Relaxed structures: MgZnO2

One point defect at a time was put into MgZnO2: O vacancy; Zn vacancy; H interstitial. The perfect cell has 32 atoms. Its lattice was held, and the atoms relaxed.

A neutral H interstitial in MgZnO2 (P-4m2), 32-atom cell, relaxed in LDA (VASP):
33
Lattice="-6.4328 0 4.4276 0 -6.4328 4.4276 6.4328 0 4.4276" pbc="T T T"
O -1.605 -0.012 1.146
Mg 1.597 -1.62 2.235
O -3.18 -1.598 3.349
O -0.03 -1.598 3.349
O 3.189 -1.6 3.344
Zn -0.03 -6.416 4.439
Zn -0.012 -3.253 4.427
Zn 3.197 -3.206 4.459
H -1.605 -0.895 4.739
O -1.605 -0.199 5.464
O 1.551 -6.423 5.607
O -4.798 -3.205 5.55
O -1.605 -3.227 5.568
O 1.589 -3.205 5.55
Mg -4.823 -4.79 6.648
Mg 1.613 -4.79 6.648
Mg 4.828 -1.639 6.621
Mg -1.605 -4.845 6.661
Mg 1.627 -1.62 6.663
Mg -1.605 -1.732 6.792
O -3.219 -4.799 7.747
O 0.009 -4.799 7.747
O 3.246 -4.845 7.698
O 0.034 -1.6 7.772
Zn -3.472 -6.388 8.767
Zn 0.263 -6.388 8.767
Zn 3.254 -6.416 8.866
Zn 3.235 -3.253 8.855
Zn 0.026 -3.206 8.887
O 1.673 -6.423 10.034
O -1.605 -3.255 9.967
Mg -1.605 -4.883 11.006
O -0.023 -4.845 12.126
